Relaxed structures: Ca2CuFeO3Se

In Ca2CuFeO3Se, every Ca atom was replaced by Mg or Sr. Each began in the structure of Ca2CuFeO3Se, and the atoms and the lattice relaxed within its symmetry.

Sr2CuFeO3Se (P4/nmm), held on the lattice of Ca2CuFeO3Se, spin-polarized, relaxed in PBEsol (VASP):
{"group": "P4/nmm", "origin": 2, "cell": {"a": 3.802, "c": 15.179}, "sites": [["Cu", "2a", 0.25, 0.75, 0], ["Fe", "2c", 0.25, 0.25, 0.3072], ["O", "2c", 0.25, 0.25, 0.4322], ["O", "4f", 0.25, 0.75, 0.2907], ["Se", "2c", 0.25, 0.25, 0.0986], ["Sr", "2c", 0.25, 0.25, 0.5877], ["Sr", "2c", 0.25, 0.25, 0.8128]]}
